Relaxed structures: ScYAl2N4

Biaxial strain was applied to ScYAl2N4 in the (010) plane. Positive strain is tensile. Indices refer to the conventional cell of the ordered crystal (P2/m). On the hexagonal axes of the simpler crystal in which Sc and Y aren't told apart, (010) is of the type {11-20}. The atoms and the rest of the lattice relaxed, so that the only stress is the imposed one.

ScYAl2N4 (P2/m), -1.5% biaxial strain in the (010) plane, relaxed in PBEsol (Quantum ESPRESSO):
{"group": "P2/m", "cell": {"a": 5.241, "b": 3.146, "c": 5.319, "beta": 109.68}, "sites": [["Al", "1e", 0.5, 0.5, 0], ["Al", "1g", 0.5, 0, 0.5], ["N", "2m", 0.274, 0, 0.747], ["N", "2n", 0.2781, 0.5, 0.2662], ["Sc", "1f", 0, 0.5, 0.5], ["Y", "1a", 0, 0, 0]]}

ScYAl2N4 (P2/m), -3% biaxial strain in the (010) plane, relaxed in PBEsol (Quantum ESPRESSO):
{"group": "P2/m", "cell": {"a": 5.161, "b": 3.177, "c": 5.238, "beta": 109.68}, "sites": [["Al", "1e", 0.5, 0.5, 0], ["Al", "1g", 0.5, 0, 0.5], ["N", "2m", 0.2744, 0, 0.7449], ["N", "2n", 0.2781, 0.5, 0.2642], ["Sc", "1f", 0, 0.5, 0.5], ["Y", "1a", 0, 0, 0]]}

ScYAl2N4 (P2/m), -4.5% biaxial strain in the (010) plane, relaxed in PBEsol (Quantum ESPRESSO):
{"group": "P2/m", "cell": {"a": 5.081, "b": 3.212, "c": 5.157, "beta": 109.68}, "sites": [["Al", "1e", 0.5, 0.5, 0], ["Al", "1g", 0.5, 0, 0.5], ["N", "2m", 0.2748, 0, 0.7431], ["N", "2n", 0.278, 0.5, 0.2623], ["Sc", "1f", 0, 0.5, 0.5], ["Y", "1a", 0, 0, 0]]}

ScYAl2N4 (P2/m), -4.5% biaxial strain in the (010) plane, other dimensions held, relaxed in PBEsol (Quantum ESPRESSO):
{"group": "P2/m", "cell": {"a": 5.081, "b": 3.118, "c": 5.157, "beta": 109.68}, "sites": [["Al", "1e", 0.5, 0.5, 0], ["Al", "1g", 0.5, 0, 0.5], ["N", "2m", 0.2754, 0, 0.7458], ["N", "2n", 0.2797, 0.5, 0.2655], ["Sc", "1f", 0, 0.5, 0.5], ["Y", "1a", 0, 0, 0]]}
